Ba3ZrAl2O9 (P-3m1)

Ba3ZrAl2O9 was derived from Sr3ZrAl2O9 (P-3m1) by replacing Sr by Ba.

The geometry is from r2SCAN (our DFT code, 500 eV cutoff) under symmetry constraints. Values from the hybrid HSE06 (our DFT code) and PBEsol (our DFT code) follow a separate relaxation.

Computing times, on virtual CPUs of a shared AMD EPYC server
Method | k-points | One run
r2SCAN (our DFT code) | 7×7×5 | 71 s on 1 CPU
PBEsol (our DFT code) | 7×7×5 | 33 s on 1 CPU
MS-B86bl (VASP) | 7×7×5 | not given
r2SCAN (our DFT code, second run) | 7×7×5 | 40 s on 1 CPU
HSE06 (our DFT code) | 7×7×5 | 53 s on 8 CPUs
One run is the wall time to compute the 15-atom cell from scratch, at fixed geometry with those k-points, plus any analysis of its bands, orbitals and charges, which differs between methods.

HSE06 tends to make a metal's bands too wide and its moments too large, so a GGA is often nearer to measurement. The density of states is a broadened average over interpolated bands, and can be 20% or more from the value at the Fermi level itself.

Formation energy (eV/atom): r2SCAN gives −3.013, HSE06 gives −2.732, PBEsol gives −2.863
Volume per atom (Å³): r2SCAN gives 12.90, HSE06 gives 12.81, PBEsol gives 12.69
Bulk modulus (GPa): PBEsol gives 151
Density of states within 0.4 eV of E_F (states/eV per atom): r2SCAN gives 0.72, HSE06 gives 0.56, PBEsol gives 0.72
Shear modulus (GPa): PBEsol gives 74
Debye temperature from elasticity (K): PBEsol gives 495

It has no band gap in r2SCAN, and the states at the Fermi level are mainly O p. It has none in HSE06 either.

At 0 K, r2SCAN finds no imaginary vibration at the zone centre.

The crystal is trigonal (P-3m1). Its primitive cell in POSCAR format:
Ba3ZrAl2O9
1.0
5.6659 0 0
-2.833 4.9068 0
0 0 6.9602
O Al Ba Zr
9 2 3 1
Direct
0.5 0 0
0 0.5 0
0.5 0.5 0
0.1737 0.8263 0.6767
0.8263 0.1737 0.3233
0.1737 0.3474 0.6767
0.8263 0.6526 0.3233
0.6526 0.8263 0.6767
0.3474 0.1737 0.3233
0.3333 0.6667 0.8367
0.6667 0.3333 0.1633
0 0 0
0.3333 0.6667 0.3258
0.6667 0.3333 0.6742
0 0 0.5